Relaxed structures: GaAl5As6

In GaAl5As6, every As atom was replaced by P or Sb. Each began in the structure of GaAl5As6, and the atoms and the lattice relaxed within its symmetry.

GaAl5As6 (Pm), relaxed in PBEsol (VASP):
{"group": "Pm", "cell": {"a": 6.951, "b": 4.019, "c": 9.832, "beta": 90.05}, "sites": [["Al", "1a", 0.333, 0, 0.6666], ["Al", "1a", 0.6667, 0, 0.3333], ["Al", "1b", 0.1666, 0.5, 0.3328], ["Al", "1b", 0.4996, 0.5, 0.0004], ["Al", "1b", 0.8337, 0.5, 0.6667], ["As", "1a", 0, 0, 0.2498], ["As", "1a", 0.3334, 0, 0.9167], ["As", "1a", 0.6669, 0, 0.5837], ["As", "1b", 0.1667, 0.5, 0.583], ["As", "1b", 0.5001, 0.5, 0.2502], ["As", "1b", 0.8332, 0.5, 0.9168], ["Ga", "1a", 0, 0, 0]]}

GaAl5P6 (Pm), relaxed in PBEsol (VASP):
{"group": "Pm", "cell": {"a": 6.692, "b": 3.868, "c": 9.465, "beta": 90.04}, "sites": [["Al", "1a", 0.3331, 0, 0.6666], ["Al", "1a", 0.6669, 0, 0.3334], ["Al", "1b", 0.1665, 0.5, 0.3327], ["Al", "1b", 0.4997, 0.5, 0.0002], ["Al", "1b", 0.8338, 0.5, 0.667], ["Ga", "1a", 0.9998, 0, 0.9999], ["P", "1a", 0.3329, 0, 0.9168], ["P", "1a", 0.667, 0, 0.5838], ["P", "1a", 0, 0, 0.2495], ["P", "1b", 0.1667, 0.5, 0.583], ["P", "1b", 0.5002, 0.5, 0.2502], ["P", "1b", 0.8336, 0.5, 0.917]]}

GaAl5Sb6 (Pm), relaxed in PBEsol (VASP):
{"group": "Pm", "cell": {"a": 7.539, "b": 4.361, "c": 10.665, "beta": 90.06}, "sites": [["Al", "1a", 0.3328, 0, 0.6666], ["Al", "1a", 0.667, 0, 0.3334], ["Al", "1b", 0.1663, 0.5, 0.3322], ["Al", "1b", 0.4997, 0.5, 0.0002], ["Al", "1b", 0.8339, 0.5, 0.6673], ["Ga", "1a", 0.9998, 0, 0.9999], ["Sb", "1a", 0, 0, 0.2486], ["Sb", "1a", 0.332, 0, 0.917], ["Sb", "1a", 0.667, 0, 0.584], ["Sb", "1b", 0.1666, 0.5, 0.5827], ["Sb", "1b", 0.5003, 0.5, 0.2503], ["Sb", "1b", 0.8345, 0.5, 0.9176]]}

GaAl5P6 (Pm), held on the lattice of GaAl5As6, relaxed in PBEsol (VASP):
{"group": "Pm", "cell": {"a": 6.951, "b": 4.019, "c": 9.832, "beta": 90.05}, "sites": [["Al", "1a", 0.3331, 0, 0.6666], ["Al", "1a", 0.6667, 0, 0.3332], ["Al", "1b", 0.1666, 0.5, 0.3329], ["Al", "1b", 0.4997, 0.5, 0.0003], ["Al", "1b", 0.8336, 0.5, 0.6667], ["Ga", "1a", 0, 0, 0], ["P", "1a", 0, 0, 0.25], ["P", "1a", 0.3336, 0, 0.9166], ["P", "1a", 0.6669, 0, 0.5836], ["P", "1b", 0.1667, 0.5, 0.5832], ["P", "1b", 0.5001, 0.5, 0.2501], ["P", "1b", 0.8331, 0.5, 0.9166]]}
